Computed properties of Hf3ZrNi6 (Cm)

This crystal was built from Sc2Ni3 (Cmce) by replacing Sc by Zr, then replacing 75% of the Zr by Hf in an ordered pattern.

We optimised the atoms and lattice with plane-wave r2SCAN, keeping the symmetry. For comparison we relaxed it with the hybrid HSE06 and the machine-learned potential PET-OMat-S.

Computing times, on virtual CPUs of a shared AMD EPYC server
Method | k-points | One run
r2SCAN | 7×7×4 | 2.6 min on 1 CPU
r2SCAN+rVV10 | 7×7×4 | 91 s on 1 CPU
HSE06 | 7×7×4 | 2 min on 8 CPUs
PET-OMat-S | n/a | under 1 s on 1 CPU
One run is the wall time to compute the 10-atom cell from scratch, at fixed geometry with those k-points, plus any analysis of its bands, orbitals and charges, which differs between methods.

The properties listed below are for a state with no moment on Ni. HSE06 tends to make a metal's bands too wide and its moments too large, so a GGA is often nearer to measurement. The density of states is a broadened average over interpolated bands, and can be 20% or more from the value at the Fermi level itself.

The crystal is monoclinic (Cm). Its primitive cell in extended XYZ format, in Å:
10
Lattice="2.466 -4.248 -0.0035 2.466 4.248 0.0035 0 0.006 7.1155" pbc="T T T"
Hf 2.466 1.358 6.421
Hf 2.466 -1.373 0.667
Hf 2.466 -2.906 4.27
Zr 2.466 2.879 2.869
Ni 2.466 0.05 3.584
Ni 2.466 -4.201 7.089
Ni 1.241 -0.868 5.345
Ni 3.696 0.857 1.771
Ni 1.235 0.857 1.771
Ni 3.691 -0.868 5.345

Method | Formation energy (eV/atom) | Volume per atom (Å³) | Bulk modulus (GPa) | Density of states within 0.4 eV of E_F (states/eV per atom)
r2SCAN | −0.393 | 14.91 | n/a | 0.89
HSE06 | −0.331 | 15.02 | n/a | 0.66
PET-OMat-S | −0.426 | 15.11 | 157 | n/a

It has no band gap in r2SCAN, and the states at the Fermi level are mainly Ni d and Hf d. It has none in HSE06 either.

At 0 K, PET-OMat-S finds no imaginary vibration in a supercell of 80 atoms.